Relaxed structures from a DFT study of Ti on Al's site in Al2O3 (R-3c)

They can include metastable forms and reference structures, such as a clean host or a free molecule. Learned potentials proposed many of the starting structures, and made any amorphous part.

A periodic cell (Al31O48Ti, charge -2, net moment 3 μB), relaxed in HSE06:
80
Lattice="-4.7595 -8.2436 0 -9.5189 0 0 -4.7595 -2.7479 -8.6638" pbc="T T T"
Al -14.276 -8.245 -8.42
Al -9.519 -8.243 -8.417
Al -11.894 -4.121 -8.417
Al -7.136 -4.125 -8.417
O -13.418 -9.588 -7.578
O -8.441 -9.411 -7.645
O -15.867 -8.315 -7.579
O -11.173 -8.343 -7.585
O -13.542 -6.83 -7.579
O -8.781 -6.736 -7.588
O -10.959 -5.513 -7.588
O -6.222 -5.509 -7.585
O -13.444 -4.472 -7.645
O -8.809 -4.238 -7.588
O -11.154 -2.636 -7.585
O -6.664 -2.607 -7.645
Ti -4.756 -2.749 -6.788
Al -11.912 -6.875 -6.743
Al -7.125 -6.883 -6.743
Al -9.512 -2.734 -6.743
Al -16.695 -9.637 -6.27
Al -11.862 -9.643 -6.269
Al -14.273 -5.455 -6.27
Al -9.517 -5.497 -6.269
O -15.007 -9.729 -5.408
O -12.627 -8.138 -5.408
O -7.861 -8.122 -5.405
O -15.195 -6.871 -5.408
O -10.438 -6.86 -5.413
O -12.617 -5.621 -5.405
O -7.875 -5.615 -5.413
O -10.237 -4.019 -5.414
O -8.072 -2.751 -5.404
O -10.326 -9.647 -5.294
O -5.52 -4.125 -5.294
O -12.703 -2.722 -5.294
Al -14.276 -8.245 -4.575
Al -9.521 -8.232 -4.562
Al -11.883 -4.127 -4.562
Al -7.146 -4.133 -4.562
Al -4.757 -2.749 -4.183
Al -11.903 -6.873 -4.1
Al -7.132 -6.876 -4.099
Al -9.515 -2.742 -4.099
O -8.794 -6.972 -3.26
O -11.157 -5.383 -3.261
O -8.599 -4.134 -3.261
O -10.99 -8.216 -3.209
O -6.212 -8.247 -3.247
O -13.55 -6.983 -3.247
O -6.426 -5.412 -3.209
O -3.825 -4.115 -3.245
O -11.133 -2.861 -3.208
O -6.405 -2.873 -3.245
O -8.788 -1.259 -3.247
O -4.041 -1.258 -3.245
Al -9.517 -5.497 -2.406
Al -4.744 -5.489 -2.411
Al -7.136 -1.392 -2.411
Al -2.391 -1.369 -2.411
Al -14.276 -8.245 -1.886
Al -9.535 -8.249 -1.939
Al -11.891 -4.105 -1.939
Al -7.124 -4.137 -1.939
O -12.617 -8.362 -1.079
O -7.895 -8.355 -1.14
O -10.25 -6.753 -1.095
O -5.487 -6.752 -1.079
O -12.801 -5.473 -1.141
O -8.063 -5.505 -1.095
O -10.237 -4.236 -1.095
O -5.479 -4.235 -1.083
O -7.854 -2.665 -1.141
O -3.111 -2.634 -1.083
O -10.446 -1.38 -1.079
O -5.682 -1.381 -1.082
Al -7.169 -6.888 -0.24
Al -11.895 -6.835 -0.24
Al -9.486 -2.769 -0.24
Al -4.757 -2.749 -0.237

A periodic cell (Al31O48Ti, charge +1), relaxed in DD-RSH-CAM:
80
Lattice="-4.7595 -8.2436 0 -9.5189 0 0 -4.7595 -2.7479 -8.6638" pbc="T T T"
Al -9.537 -8.21 -8.454
Al -7.157 -4.158 -8.454
Al -11.855 -4.123 -8.454
Al -14.276 -8.245 -8.423
O -13.35 -9.619 -7.58
O -8.596 -9.593 -7.588
O -15.929 -8.358 -7.58
O -11.174 -8.366 -7.578
O -13.549 -6.754 -7.581
O -8.793 -6.755 -7.587
O -10.969 -5.495 -7.588
O -6.201 -5.497 -7.579
O -13.523 -4.245 -7.587
O -8.787 -4.239 -7.587
O -11.174 -2.625 -7.579
O -6.43 -2.65 -7.589
Ti -4.756 -2.75 -6.771
Al -11.888 -6.862 -6.74
Al -7.148 -6.869 -6.74
Al -9.512 -2.76 -6.74
Al -9.517 -5.497 -6.257
Al -16.603 -9.595 -6.241
Al -11.943 -9.585 -6.241
Al -14.282 -5.555 -6.241
O -14.985 -9.733 -5.409
O -10.27 -9.731 -5.399
O -12.635 -8.117 -5.41
O -7.868 -8.138 -5.42
O -15.209 -6.888 -5.409
O -10.444 -6.871 -5.418
O -12.627 -5.607 -5.419
O -7.863 -5.615 -5.418
O -10.243 -4.008 -5.418
O -5.475 -4.034 -5.4
O -12.806 -2.729 -5.4
O -8.055 -2.749 -5.42
Al -14.276 -8.245 -4.555
Al -9.514 -8.229 -4.564
Al -11.883 -4.134 -4.563
Al -7.152 -4.129 -4.564
Al -11.897 -6.871 -4.089
Al -7.136 -6.872 -4.089
Al -9.516 -2.748 -4.088
Al -4.758 -2.748 -4.039
O -8.787 -6.984 -3.251
O -11.171 -5.383 -3.251
O -8.592 -4.121 -3.251
O -10.971 -8.243 -3.249
O -6.211 -8.246 -3.246
O -13.55 -6.984 -3.246
O -6.411 -5.382 -3.25
O -3.83 -4.123 -3.248
O -11.168 -2.863 -3.249
O -6.411 -2.865 -3.247
O -8.788 -1.259 -3.246
O -4.03 -1.258 -3.248
Al -9.516 -5.497 -2.414
Al -4.758 -5.501 -2.417
Al -7.14 -1.372 -2.417
Al -2.373 -1.374 -2.416
Al -14.276 -8.245 -1.925
Al -9.513 -8.244 -1.928
Al -11.897 -4.127 -1.927
Al -7.14 -4.12 -1.927
O -12.623 -8.354 -1.074
O -7.861 -8.363 -1.084
O -10.235 -6.758 -1.086
O -5.491 -6.761 -1.074
O -12.825 -5.499 -1.083
O -8.067 -5.489 -1.086
O -10.248 -4.247 -1.086
O -5.486 -4.235 -1.088
O -7.864 -2.632 -1.084
O -3.107 -2.64 -1.088
O -10.436 -1.379 -1.074
O -5.678 -1.376 -1.088
Al -11.873 -6.861 -0.265
Al -7.157 -6.856 -0.264
Al -9.52 -2.776 -0.264
Al -4.757 -2.75 -0.242

A periodic cell (Al31O48Ti, net moment 1 μB), relaxed in DD-RSH-CAM:
80
Lattice="-4.7595 -8.2436 0 -9.5189 0 0 -4.7595 -2.7479 -8.6638" pbc="T T T"
Al -7.155 -4.145 -8.452
Al -14.271 -8.246 -8.424
Al -9.507 -8.217 -8.441
Al -11.868 -4.131 -8.444
O -13.362 -9.609 -7.579
O -8.516 -9.523 -7.63
O -11.159 -8.362 -7.578
O -15.898 -8.337 -7.58
O -13.538 -6.788 -7.58
O -8.778 -6.74 -7.59
O -10.955 -5.505 -7.591
O -6.202 -5.49 -7.582
O -13.48 -4.349 -7.621
O -8.791 -4.234 -7.589
O -11.165 -2.632 -7.583
O -6.499 -2.63 -7.62
Ti -4.781 -2.761 -6.779
Al -11.885 -6.868 -6.744
Al -7.13 -6.865 -6.742
Al -9.515 -2.75 -6.744
Al -16.631 -9.595 -6.268
Al -14.263 -5.528 -6.26
Al -9.511 -5.494 -6.263
Al -11.926 -9.594 -6.243
O -14.993 -9.731 -5.415
O -10.287 -9.696 -5.361
O -12.629 -8.119 -5.409
O -7.861 -8.126 -5.416
O -15.199 -6.878 -5.412
O -10.437 -6.865 -5.418
O -12.613 -5.613 -5.415
O -7.861 -5.611 -5.418
O -5.48 -4.07 -5.366
O -10.241 -4.008 -5.421
O -12.794 -2.726 -5.389
O -8.058 -2.749 -5.417
Al -14.276 -8.243 -4.568
Al -9.516 -8.23 -4.567
Al -11.887 -4.121 -4.57
Al -7.139 -4.131 -4.566
Al -11.894 -6.865 -4.092
Al -7.134 -6.87 -4.095
Al -9.512 -2.748 -4.096
Al -4.762 -2.743 -4.075
O -6.208 -8.243 -3.251
O -8.788 -6.979 -3.255
O -11.162 -5.375 -3.257
O -8.589 -4.126 -3.259
O -3.823 -4.114 -3.251
O -8.787 -1.257 -3.253
O -10.975 -8.232 -3.235
O -13.546 -6.981 -3.25
O -6.411 -5.39 -3.236
O -11.158 -2.856 -3.245
O -6.406 -2.867 -3.246
O -4.031 -1.255 -3.248
Al -9.513 -5.494 -2.411
Al -4.746 -5.494 -2.414
Al -7.138 -1.378 -2.413
Al -2.376 -1.367 -2.418
Al -14.272 -8.243 -1.927
Al -9.52 -8.241 -1.932
Al -11.886 -4.115 -1.935
Al -7.129 -4.129 -1.934
O -12.622 -8.362 -1.08
O -7.87 -8.359 -1.103
O -10.24 -6.753 -1.087
O -5.479 -6.76 -1.077
O -12.81 -5.481 -1.111
O -8.059 -5.498 -1.089
O -10.235 -4.236 -1.091
O -5.476 -4.237 -1.087
O -7.851 -2.648 -1.111
O -3.103 -2.633 -1.09
O -10.435 -1.372 -1.078
O -5.676 -1.377 -1.087
Al -11.89 -6.853 -0.253
Al -7.15 -6.868 -0.254
Al -9.493 -2.763 -0.25
Al -4.754 -2.749 -0.242

A periodic cell (Al31O48Ti, charge -1, net moment 2 μB), relaxed in DD-RSH-CAM:
80
Lattice="-4.7595 -8.2436 0 -9.5189 0 0 -4.7595 -2.7479 -8.6638" pbc="T T T"
Al -14.279 -8.244 -8.429
Al -9.512 -8.222 -8.437
Al -11.884 -4.138 -8.437
Al -7.161 -4.126 -8.437
O -13.406 -9.593 -7.585
O -8.476 -9.451 -7.648
O -11.165 -8.356 -7.587
O -15.883 -8.322 -7.584
O -13.546 -6.814 -7.586
O -8.781 -6.733 -7.596
O -10.959 -5.515 -7.597
O -6.216 -5.49 -7.588
O -13.465 -4.419 -7.646
O -8.814 -4.237 -7.595
O -11.174 -2.637 -7.589
O -6.612 -2.615 -7.646
Al -11.904 -6.876 -6.751
Al -9.522 -2.739 -6.75
Ti -4.758 -2.748 -6.838
Al -7.129 -6.87 -6.75
Al -16.668 -9.611 -6.271
Al -11.901 -9.629 -6.27
Al -14.268 -5.492 -6.27
Al -9.519 -5.497 -6.272
O -15.004 -9.731 -5.418
O -12.629 -8.131 -5.418
O -7.866 -8.121 -5.416
O -15.203 -6.873 -5.416
O -10.443 -6.866 -5.423
O -12.617 -5.617 -5.415
O -7.87 -5.612 -5.423
O -10.243 -4.013 -5.424
O -8.074 -2.754 -5.415
O -10.306 -9.684 -5.341
O -5.499 -4.085 -5.342
O -12.753 -2.722 -5.341
Al -14.278 -8.244 -4.587
Al -9.526 -8.24 -4.575
Al -11.89 -4.118 -4.576
Al -7.139 -4.132 -4.575
Al -11.901 -6.868 -4.105
Al -7.14 -6.872 -4.105
Al -9.518 -2.747 -4.105
Al -4.761 -2.747 -4.125
O -6.213 -8.244 -3.258
O -13.552 -6.982 -3.257
O -8.801 -6.978 -3.267
O -11.163 -5.375 -3.268
O -8.593 -4.131 -3.268
O -3.824 -4.115 -3.251
O -6.411 -2.873 -3.25
O -8.791 -1.258 -3.258
O -4.042 -1.253 -3.25
O -10.989 -8.224 -3.228
O -6.421 -5.404 -3.227
O -11.146 -2.857 -3.226
Al -9.519 -5.495 -2.415
Al -4.746 -5.49 -2.418
Al -7.141 -1.387 -2.418
Al -2.389 -1.365 -2.418
Al -14.278 -8.245 -1.934
Al -9.536 -8.246 -1.943
Al -11.891 -4.107 -1.943
Al -7.129 -4.137 -1.943
O -12.633 -8.362 -1.079
O -7.893 -8.358 -1.136
O -10.253 -6.752 -1.1
O -5.48 -6.764 -1.079
O -12.809 -5.474 -1.137
O -8.065 -5.506 -1.098
O -10.237 -4.233 -1.099
O -5.479 -4.239 -1.089
O -7.854 -2.659 -1.139
O -3.108 -2.629 -1.089
O -10.441 -1.367 -1.078
O -5.69 -1.38 -1.088
Al -7.167 -6.886 -0.248
Al -11.898 -6.838 -0.249
Al -9.488 -2.765 -0.247
Al -4.758 -2.749 -0.245

A periodic cell (Al31O48Ti, charge -2, net moment 3 μB), relaxed in DD-RSH-CAM:
80
Lattice="-4.7595 -8.2436 0 -9.5189 0 0 -4.7595 -2.7479 -8.6638" pbc="T T T"
Al -14.276 -8.245 -8.415
Al -9.514 -8.241 -8.419
Al -11.895 -4.126 -8.418
Al -7.14 -4.122 -8.418
O -8.436 -9.409 -7.657
O -13.445 -4.478 -7.657
O -6.669 -2.603 -7.657
O -13.42 -9.588 -7.58
O -15.867 -8.313 -7.58
O -11.17 -8.348 -7.584
O -13.541 -6.832 -7.58
O -8.781 -6.733 -7.589
O -10.956 -5.515 -7.589
O -6.219 -5.503 -7.583
O -8.812 -4.24 -7.589
O -11.16 -2.636 -7.584
Ti -4.756 -2.75 -6.774
Al -11.911 -6.878 -6.744
Al -7.123 -6.88 -6.743
Al -9.516 -2.733 -6.743
Al -16.7 -9.638 -6.27
Al -11.859 -9.646 -6.27
Al -14.271 -5.45 -6.27
Al -9.517 -5.497 -6.27
O -15.005 -9.732 -5.409
O -12.626 -8.135 -5.409
O -7.863 -8.12 -5.407
O -15.198 -6.872 -5.409
O -10.439 -6.861 -5.413
O -12.614 -5.621 -5.407
O -7.874 -5.616 -5.413
O -10.237 -4.017 -5.413
O -8.074 -2.753 -5.407
O -10.33 -9.644 -5.281
O -5.52 -4.129 -5.281
O -12.7 -2.72 -5.281
Al -14.276 -8.245 -4.578
Al -9.524 -8.233 -4.559
Al -11.882 -4.124 -4.559
Al -7.145 -4.136 -4.559
Al -4.757 -2.749 -4.181
Al -11.902 -6.871 -4.102
Al -7.134 -6.876 -4.102
Al -9.513 -2.744 -4.102
O -6.21 -8.247 -3.25
O -13.551 -6.984 -3.25
O -8.797 -6.973 -3.261
O -11.156 -5.38 -3.261
O -8.597 -4.136 -3.261
O -8.789 -1.257 -3.25
O -10.991 -8.215 -3.205
O -6.426 -5.414 -3.205
O -3.819 -4.116 -3.243
O -11.132 -2.861 -3.205
O -6.409 -2.878 -3.243
O -4.042 -1.252 -3.243
Al -9.517 -5.497 -2.404
Al -4.74 -5.489 -2.411
Al -7.137 -1.395 -2.411
Al -2.393 -1.365 -2.41
Al -14.276 -8.245 -1.897
Al -9.537 -8.248 -1.94
Al -11.889 -4.104 -1.94
Al -7.124 -4.139 -1.94
O -12.624 -8.367 -1.077
O -7.899 -8.356 -1.144
O -10.251 -6.751 -1.094
O -5.479 -6.756 -1.078
O -12.8 -5.469 -1.145
O -8.065 -5.506 -1.094
O -10.234 -4.237 -1.094
O -5.476 -4.239 -1.082
O -7.851 -2.668 -1.145
O -3.109 -2.63 -1.082
O -10.446 -1.371 -1.077
O -5.686 -1.382 -1.081
Al -7.17 -6.89 -0.241
Al -11.897 -6.833 -0.241
Al -9.483 -2.769 -0.241
Al -4.757 -2.749 -0.235

A periodic cell (Al31O48Ti, charge -3, net moment 2 μB), relaxed in DD-RSH-CAM:
80
Lattice="-4.7595 -8.2436 0 -9.5189 0 0 -4.7595 -2.7479 -8.6638" pbc="T T T"
Al -14.277 -8.254 -8.439
Al -9.523 -8.184 -8.432
Al -11.942 -4.111 -8.402
Al -7.181 -4.143 -8.443
O -13.422 -9.596 -7.601
O -8.438 -9.333 -7.596
O -15.863 -8.309 -7.596
O -11.171 -8.349 -7.582
O -13.546 -6.886 -7.581
O -8.781 -6.708 -7.599
O -10.956 -5.513 -7.6
O -6.231 -5.505 -7.579
O -8.829 -4.229 -7.601
O -11.169 -2.622 -7.587
O -6.688 -2.612 -7.628
O -13.388 -4.622 -7.458
Ti -4.709 -2.795 -6.964
Al -11.914 -6.881 -6.739
Al -7.129 -6.878 -6.744
Al -9.521 -2.728 -6.742
Al -11.89 -9.635 -6.254
Al -9.52 -5.495 -6.289
Al -16.665 -9.607 -6.249
Al -14.263 -5.534 -6.179
O -15.003 -9.742 -5.426
O -10.286 -9.703 -5.368
O -12.612 -8.146 -5.419
O -7.885 -8.102 -5.44
O -15.215 -6.881 -5.414
O -10.421 -6.866 -5.44
O -12.572 -5.639 -5.392
O -7.877 -5.605 -5.426
O -10.241 -4.025 -5.427
O -8.069 -2.786 -5.444
O -5.501 -4.096 -5.335
O -12.733 -2.734 -5.349
Al -9.527 -8.248 -4.593
Al -11.882 -4.124 -4.567
Al -7.135 -4.136 -4.572
Al -14.273 -8.253 -4.397
Al -4.753 -2.753 -4.173
Al -11.9 -6.87 -4.112
Al -7.143 -6.881 -4.112
Al -9.508 -2.745 -4.117
O -6.299 -8.256 -3.36
O -13.522 -6.905 -3.364
O -8.738 -1.333 -3.352
O -10.944 -8.226 -3.283
O -8.8 -6.965 -3.271
O -11.147 -5.376 -3.26
O -8.592 -4.133 -3.264
O -3.828 -4.119 -3.261
O -6.412 -2.866 -3.255
O -4.035 -1.258 -3.273
O -6.43 -5.394 -3.237
O -11.152 -2.878 -3.248
Al -4.739 -5.564 -2.45
Al -7.182 -1.34 -2.46
Al -2.345 -1.327 -2.462
Al -9.514 -5.491 -2.413
Al -9.535 -8.256 -1.964
Al -11.908 -4.088 -1.948
Al -7.122 -4.106 -1.947
O -12.444 -8.252 -1.239
O -7.897 -8.346 -1.144
O -10.225 -6.739 -1.103
O -5.528 -6.686 -1.083
O -12.814 -5.461 -1.135
O -8.062 -5.484 -1.105
O -10.244 -4.236 -1.093
O -5.495 -4.216 -1.085
O -7.88 -2.621 -1.108
O -3.152 -2.64 -1.093
O -10.541 -1.485 -1.126
O -5.679 -1.378 -1.103
Al -14.21 -8.294 -0.846
Al -4.786 -2.728 -0.26
Al -7.2 -6.868 -0.232
Al -11.868 -6.8 -0.233
Al -9.503 -2.792 -0.171

A periodic cell (Al31O48Ti, charge -2, net moment 1 μB), relaxed in DD-RSH-CAM:
80
Lattice="-4.7595 -8.2436 0 -9.5189 0 0 -4.7595 -2.7479 -8.6638" pbc="T T T"
Al -14.276 -8.246 -8.436
Al -9.518 -8.185 -8.43
Al -11.842 -4.153 -8.437
Al -7.197 -4.153 -8.444
O -13.416 -9.587 -7.592
O -8.448 -9.389 -7.602
O -11.172 -8.352 -7.581
O -15.868 -8.314 -7.592
O -13.544 -6.832 -7.592
O -8.771 -6.718 -7.6
O -10.949 -5.529 -7.601
O -6.213 -5.493 -7.581
O -13.416 -4.486 -7.601
O -8.829 -4.236 -7.601
O -11.164 -2.633 -7.583
O -6.677 -2.618 -7.614
Ti -4.758 -2.764 -6.91
Al -11.905 -6.884 -6.735
Al -7.119 -6.868 -6.735
Al -9.523 -2.734 -6.734
Al -9.517 -5.496 -6.281
Al -16.64 -9.595 -6.242
Al -11.923 -9.616 -6.24
Al -14.259 -5.521 -6.232
O -14.997 -9.74 -5.423
O -10.3 -9.688 -5.373
O -12.621 -8.124 -5.422
O -7.887 -8.104 -5.444
O -15.208 -6.872 -5.422
O -10.43 -6.863 -5.43
O -12.586 -5.606 -5.44
O -7.875 -5.607 -5.43
O -5.497 -4.089 -5.364
O -10.243 -4.022 -5.431
O -8.071 -2.782 -5.444
O -12.751 -2.719 -5.373
Al -9.529 -8.242 -4.583
Al -11.887 -4.111 -4.581
Al -7.133 -4.137 -4.581
Al -14.275 -8.244 -4.391
Al -4.759 -2.75 -4.165
Al -11.903 -6.86 -4.113
Al -7.142 -6.882 -4.114
Al -9.504 -2.747 -4.114
O -6.297 -8.251 -3.353
O -13.512 -6.906 -3.351
O -8.741 -1.33 -3.352
O -8.805 -6.974 -3.27
O -11.153 -5.372 -3.269
O -8.592 -4.142 -3.271
O -3.826 -4.116 -3.267
O -6.406 -2.871 -3.267
O -4.039 -1.258 -3.27
O -10.976 -8.227 -3.246
O -6.424 -5.395 -3.242
O -11.151 -2.868 -3.246
Al -4.737 -5.561 -2.457
Al -7.202 -1.362 -2.46
Al -2.333 -1.325 -2.463
Al -9.517 -5.497 -2.424
Al -9.53 -8.264 -1.962
Al -11.908 -4.104 -1.96
Al -7.115 -4.124 -1.961
O -12.525 -8.353 -1.079
O -7.883 -8.357 -1.132
O -10.234 -6.756 -1.1
O -5.541 -6.681 -1.076
O -12.81 -5.485 -1.128
O -8.071 -5.489 -1.101
O -10.248 -4.249 -1.101
O -5.479 -4.224 -1.092
O -7.861 -2.654 -1.131
O -3.124 -2.64 -1.093
O -10.485 -1.466 -1.081
O -5.671 -1.39 -1.094
Al -14.276 -8.248 -0.777
Al -4.76 -2.752 -0.265
Al -7.214 -6.86 -0.223
Al -11.85 -6.81 -0.218
Al -9.487 -2.823 -0.22
